Orthorhombic NaLi3AgCl3Br2 from first principles

This crystal was built from Na4AgF3Br2 (Immm; itself made from NaF by substitution) by replacing F by Cl, then replacing 75% of the Na by Li in an ordered pattern.

How was it computed?
The geometry is from PBEsol (420 eV cutoff) under symmetry constraints. Single-point runs followed with the hybrid PBE0. Values from the machine-learned potential PET-MAD-S 1.6 follow a separate relaxation.

Computing times, on virtual CPUs of a shared Intel Xeon (Granite Rapids) server
Method | k-points | One run
PBEsol | 6×6×6 | 1.8 min on 1 CPU
PBE0 | 4×4×4 | 5.9 min on 1 CPU
PET-MAD-S 1.6 | n/a | under 1 s on 1 CPU
One run is the wall time to compute the 10-atom cell from scratch, at fixed geometry with those k-points, plus any analysis of its bands, orbitals and charges, which differs between methods.

A machine-learned potential finds that this structure, once disturbed, distorts and gains at least 7 meV per atom. The formation energy's elemental references include the Br2 molecule.

Where are the atoms?
The crystal is orthorhombic (Imm2). Its primitive cell in extended XYZ format, in Å:
10
Lattice="0 -3.8032 0 5.5107 0 0 -2.7553 1.9016 9.5272" pbc="T T T"
Cl 0 -1.902 1.785
Cl 2.755 0 0.03
Cl 2.755 0 7.528
Li 2.755 -1.902 5.854
Li 2.755 -1.902 1.778
Li 0 0 7.767
Na 0 0 3.75
Br 0 -1.902 5.939
Br 2.755 0 3.77
Ag 2.755 -1.902 9.435

What does the calculation predict?
Method | Band gap (eV) | Formation energy (eV/atom) | Volume per atom (Å³) | Harmonic-mean electron mass (m_e)
PBEsol | 2.86 | −1.478 | 19.97 | 0.417
PBE0 | 5.27 | n/a | n/a | n/a
PET-MAD-S 1.6 | n/a | −1.687 | 20.67 | n/a

In PBEsol the gap is indirect; the valence edge is mainly Ag d and Cl p.

What is known of its stability?
At 0 K, PBEsol finds it unstable, with imaginary vibration at the zone centre (down to 84i cm⁻¹).